Crystal record: TaW4S8Se2 (Cm)

The starting structure is that of WS2 (R3m), with 1/5 of the W replaced by Ta and 1/5 of the S replaced by Se in one ordered arrangement.

Method
We optimised the atoms and lattice with plane-wave r2SCAN+D3(BJ) in our DFT code, keeping the symmetry. We then ran the hybrid HSE06+D3(BJ) (our DFT code) and the hybrid HISS (our DFT code) on the result. For comparison we relaxed it with rVV10 (our DFT code).

Computing times, on virtual CPUs of a shared AMD EPYC server
Method | k-points | One run
r2SCAN+D3(BJ) (our DFT code) | 9×9×9 | 3.1 min on 6 CPUs
r2SCAN+D3(BJ) (VASP) | 9×9×9 | not given
rVV10 (our DFT code) | 9×9×9 | 85 s on 6 CPUs
r2SCAN+D3(BJ)-ATM (our DFT code) | 9×9×9 | 1.8 min on 4 CPUs
HSE06+D3(BJ) (our DFT code) | 9×9×9 | 3.7 min on 16 CPUs
HISS (our DFT code) | 9×9×9 | 3.5 min on 16 CPUs
One run is the wall time to compute the 15-atom cell from scratch, at fixed geometry with those k-points, plus any analysis of its bands, orbitals and charges, which differs between methods.

The formation energy's elemental references include the S8 molecule. HSE06+D3(BJ) tends to make a metal's bands too wide and its moments too large, so a GGA is often nearer to measurement. HISS tends to make a metal's bands too wide and its moments too large, so a GGA is often nearer to measurement. HISS is a doubly range-separated hybrid on PBE, with exact exchange only at middle range. The density of states is a broadened average over interpolated bands, and can be 20% or more from the value at the Fermi level itself. The k-mesh alone can make changes of about 3% in the density of states, so its trend here is hardly resolved.

Structure
Monoclinic, Cm (No. 8), with a = 12.537 Å, b = 3.234 Å, c = 14.424 Å, β = 106.4°
S 2a (0.7859, 0, 0.3198), 2a (0.5534, 0, 0.3541), 2a (0.3829, 0, 0.5150), 2a (0.1507, 0, 0.5495), 2a (0.9822, 0, 0.7107), 2a (0.7477, 0, 0.7461), 2a (0.5830, 0, 0.9159), 2a (0.3524, 0, 0.9506)
Se 2a (0.1934, 0, 0.1162), 2a (0.9451, 0, 0.1546)
Ta 2a (0.3987, 0, 0.7959)
W 2a (0.6045, 0, 0.2058), 2a (0.2017, 0, 0.4014), 2a (0.7990, 0, 0.5970), 2a (0.0003, 0, 0.9988)

Properties
Property | r2SCAN+D3(BJ) | HSE06+D3(BJ) | rVV10 | HISS
Formation energy (eV/atom) | −0.975 | n/a | −0.859 | n/a
Volume per atom (Å³) | 18.70 | n/a | 19.39 | n/a
Density of states within 0.4 eV of E_F (states/eV per atom) | 0.22 | 0.17 | 0.26 | 0.16

It has no band gap in r2SCAN+D3(BJ), and the states at the Fermi level are mainly W d and Ta d. It has none in HSE06+D3(BJ) or HISS either.